Relaxed structures: ScTaS4

Sheets with different numbers of (100) layers were taken from layered ScTaS4, stacked as in the bulk. Indices refer to the conventional cell of the ordered crystal (P2/m). On the hexagonal axes of the simpler crystal in which Sc and Ta aren't told apart, (100) is of the type {0001}. Each sheet stands free in vacuum, and its atoms and in-plane lattice relaxed.

ScTaS4 (P2/m), relaxed in rev-vdW-DF2 (VASP):
{"group": "P2/m", "cell": {"a": 5.705, "b": 3.52, "c": 6.19, "beta": 90.06}, "sites": [["S", "2m", 0.2543, 0, 0.344], ["S", "2n", 0.2515, 0.5, 0.8173], ["Sc", "1a", 0, 0, 0], ["Ta", "1f", 0, 0.5, 0.5]]}

ScTaS4 (P2/m), relaxed in vdW-DF (SIESTA):
{"group": "P2/m", "cell": {"a": 6.061, "b": 3.606, "c": 6.324, "beta": 90.09}, "sites": [["S", "2m", 0.2388, 0, 0.3459], ["S", "2n", 0.2358, 0.5, 0.8161], ["Sc", "1a", 0, 0, 0], ["Ta", "1f", 0, 0.5, 0.5]]}

A sheet of ScTaS4 (P2/m), 1 layer, relaxed in HSE06+D3 (VASP):
6
Lattice="3.5369 0 0 0 6.2051 0 0 0 15.9015" pbc="T T F"
S 1.768 1.149 6.537
S 0 4.058 6.519
Sc 0 0 7.951
Ta 1.768 3.103 7.951
S 0 2.147 9.382
S 1.768 5.057 9.365

A sheet of ScTaS4 (P2/m), 1 layer, relaxed in rev-vdW-DF2 (VASP):
6
Lattice="3.5257 0 0 0 6.1904 0 0 0 15.9015" pbc="T T F"
S 1.763 1.133 6.518
S 0 4.06 6.504
Sc 0 0 7.951
Ta 1.763 3.095 7.951
S 0 2.131 9.398
S 1.763 5.057 9.384

A sheet of ScTaS4 (P2/m), 1 layer, relaxed in r2SCAN+D3(BJ) (VASP):
6
Lattice="3.5476 0 0 0 6.2178 0 0 0 15.9015" pbc="T T F"
S 1.774 1.145 6.535
S 0 4.069 6.519
Sc 0 0 7.951
Ta 1.774 3.109 7.951
S 0 2.149 9.382
S 1.774 5.073 9.366

A sheet of ScTaS4 (P2/m), 1 layer, relaxed in vdW-DF (SIESTA):
6
Lattice="3.6048 0 0 0 6.3115 0 0 0 15.9015" pbc="T T F"
S 1.802 1.163 6.521
S 0 4.129 6.501
Sc 0 0 7.951
Ta 1.802 3.156 7.951
S 0 2.182 9.4
S 1.802 5.148 9.381

A sheet of ScTaS4 (P2/m), 2 layers, relaxed in HSE06+D3 (VASP):
12
Lattice="3.5327 0 0 0 6.2018 0 0 0 21.6066" pbc="T T F"
S 1.766 1.14 6.406
S 0 4.052 6.387
Ta 1.766 3.093 7.823
Sc 0 6.194 7.819
S 0 2.139 9.249
S 1.766 5.048 9.235
S 1.766 1.148 12.371
S 0 4.057 12.358
Sc 0 0.002 13.787
Ta 1.766 3.103 13.784
S 0 2.144 15.219
S 1.766 5.056 15.2

A sheet of ScTaS4 (P2/m), 2 layers, relaxed in rev-vdW-DF2 (VASP):
12
Lattice="3.5222 0 0 0 6.1898 0 0 0 21.6066" pbc="T T F"
S 1.761 1.134 6.504
S 0 4.061 6.486
Ta 1.761 3.096 7.943
Sc 0 6.189 7.928
S 0 2.13 9.384
S 1.761 5.058 9.373
S 1.761 1.126 12.234
S 0 4.054 12.222
Ta 1.761 3.088 13.664
Sc 0 6.185 13.679
S 0 2.123 15.121
S 1.761 5.05 15.103

A sheet of ScTaS4 (P2/m), 2 layers, relaxed in r2SCAN+D3(BJ) (VASP):
12
Lattice="3.542 0 0 0 6.2136 0 0 0 21.6066" pbc="T T F"
S 1.771 1.138 6.497
S 0 4.064 6.476
Ta 1.771 3.101 7.915
Sc 0 6.207 7.909
S 0 2.142 9.34
S 1.771 5.065 9.33
S 1.771 1.143 12.276
S 0 4.065 12.267
Sc 0 0.001 13.698
Ta 1.771 3.106 13.692
S 0 2.144 15.13
S 1.771 5.07 15.11

A sheet of ScTaS4 (P2/m), 2 layers, relaxed in vdW-DF (SIESTA):
12
Lattice="3.6055 0 0 0 6.3174 0 0 0 21.6066" pbc="T T F"
S 1.803 1.159 6.34
S 0 4.13 6.317
Ta 1.803 3.154 7.771
Sc 0 6.312 7.765
S 0 2.18 9.215
S 1.803 5.149 9.2
S 1.803 1.163 12.407
S 0 4.132 12.392
Sc 0 0 13.842
Ta 1.803 3.158 13.835
S 0 2.182 15.289
S 1.803 5.152 15.267

A sheet of ScTaS4 (P2/m), 3 layers, relaxed in HSE06+D3 (VASP):
18
Lattice="3.5318 0 0 0 6.2009 0 0 0 27.3117" pbc="T T F"
S 1.766 1.124 6.298
S 0 4.035 6.278
Ta 1.766 3.076 7.714
Sc 0 6.177 7.71
S 0 2.122 9.14
S 1.766 5.031 9.127
S 1.766 1.14 12.242
S 0 4.051 12.227
Ta 1.766 3.095 13.656
Sc 0 6.195 13.656
S 0 2.138 15.085
S 1.766 5.049 15.069
S 1.766 1.159 18.185
S 0 4.067 18.171
Sc 0 0.013 19.601
Ta 1.766 3.113 19.598
S 0 2.155 21.034
S 1.766 5.066 21.014

A sheet of ScTaS4 (P2/m), 3 layers, relaxed in rev-vdW-DF2 (VASP):
18
Lattice="3.5208 0 0 0 6.1893 0 0 0 27.3117" pbc="T T F"
S 1.76 1.133 6.491
S 0 4.058 6.472
Ta 1.76 3.095 7.932
Sc 0 6.187 7.913
S 0 2.128 9.372
S 1.76 5.057 9.36
S 1.76 1.126 12.22
S 0 4.055 12.205
Ta 1.76 3.089 13.656
Sc 0 6.184 13.656
S 0 2.122 15.106
S 1.76 5.051 15.092
S 0 4.05 17.94
S 1.76 1.121 17.951
Ta 1.76 3.082 19.38
Sc 0 6.18 19.399
S 0 2.119 20.84
S 1.76 5.045 20.821

A sheet of ScTaS4 (P2/m), 3 layers, relaxed in r2SCAN+D3(BJ) (VASP):
18
Lattice="3.5404 0 0 0 6.212 0 0 0 27.3117" pbc="T T F"
S 0 4.06 6.446
S 1.77 1.134 6.467
Ta 1.77 3.097 7.885
Sc 0 6.202 7.879
S 0 2.138 9.311
S 1.77 5.06 9.301
S 1.77 1.136 12.239
S 0 4.062 12.226
Ta 1.77 3.1 13.656
Sc 0 6.206 13.656
S 0 2.139 15.086
S 1.77 5.064 15.072
S 1.77 1.141 18.011
S 0 4.062 18.001
Ta 1.77 3.103 19.427
Sc 0 6.21 19.432
S 1.77 5.066 20.845
S 0 2.141 20.865

A sheet of ScTaS4 (P2/m), 3 layers, relaxed in vdW-DF (SIESTA):
18
Lattice="3.6064 0 0 0 6.3204 0 0 0 27.3117" pbc="T T F"
S 0 4.148 6.148
S 1.803 1.176 6.171
Sc 0 0.01 7.597
Ta 1.803 3.17 7.601
S 0 2.197 9.045
S 1.803 5.166 9.03
S 1.803 1.158 12.225
S 0 4.131 12.208
Ta 1.803 3.154 13.656
Sc 0 6.315 13.656
S 0 2.178 15.103
S 1.803 5.151 15.086
S 1.803 1.142 18.281
S 0 4.112 18.267
Ta 1.803 3.138 19.71
Sc 0 6.299 19.715
S 1.803 5.133 21.14
S 0 2.161 21.163
